Ti2NbVSi8 (Pmm2)

The starting structure is that of TiSi2 (Cmcm), with 1/4 of the Ti replaced by V and 1/4 of the Ti replaced by Nb in one ordered arrangement.

Method
VASP relaxed the cell in r2SCAN, with PBE PAW potentials (Si, Ti_sv, V_sv, Nb_sv), a 500 eV cutoff, Gaussian smearing of 0.1 eV. A copy was also relaxed with PBE (VASP) and the machine-learned potential MACE-MPA-0.

Computing times, on virtual CPUs of a shared server
Method | k-points | One run
r2SCAN (VASP) | 10×9×3 | not given
r2SCAN (GPAW) | 10×9×3 | 4.6 min on 8 CPUs
PBE (VASP) | 10×9×3 | not given
revTPSS (VASP) | 10×9×3 | not given
MACE-MPA-0 | n/a | under 1 s on 1 CPU
One run is the wall time to compute the 12-atom cell from scratch, at fixed geometry with those k-points, plus any analysis of its bands, orbitals and charges, which differs between methods.

The density of states is a broadened average over interpolated bands, and can be 20% or more from the value at the Fermi level itself. The k-mesh alone can make changes of about 3% in the density of states, so its trend here is hardly resolved.

Structure
{"space_group": "Pmm2 (No. 25)", "abc_angstrom": [3.499, 3.564, 13.509], "angles": [90, 90, 90], "sites": [["Si", "1c", 0.5, 0, 0.0548], ["Si", "1d", 0.5, 0.5, 0.9385], ["Si", "1c", 0.5, 0, 0.7463], ["Si", "1d", 0.5, 0.5, 0.2465], ["Si", "1a", 0, 0, 0.5703], ["Si", "1b", 0, 0.5, 0.4521], ["Si", "1a", 0, 0, 0.2454], ["Si", "1b", 0, 0.5, 0.7482], ["Ti", "1a", 0, 0, 0.8922], ["Ti", "1b", 0, 0.5, 0.1007], ["V", "1d", 0.5, 0.5, 0.6089], ["Nb", "1c", 0.5, 0, 0.396]]}

Stability
At 0 K, MACE-MPA-0 finds no imaginary vibration in a supercell of 48 atoms.

Properties
Property | Method and value
Formation energy (eV/atom) | r2SCAN gives −0.432, PBE gives −0.453, MACE-MPA-0 gives −0.475
Bulk modulus (GPa) | MACE-MPA-0 gives 138
Density of states within 0.4 eV of E_F (states/eV per atom) | r2SCAN gives 0.39, PBE gives 0.44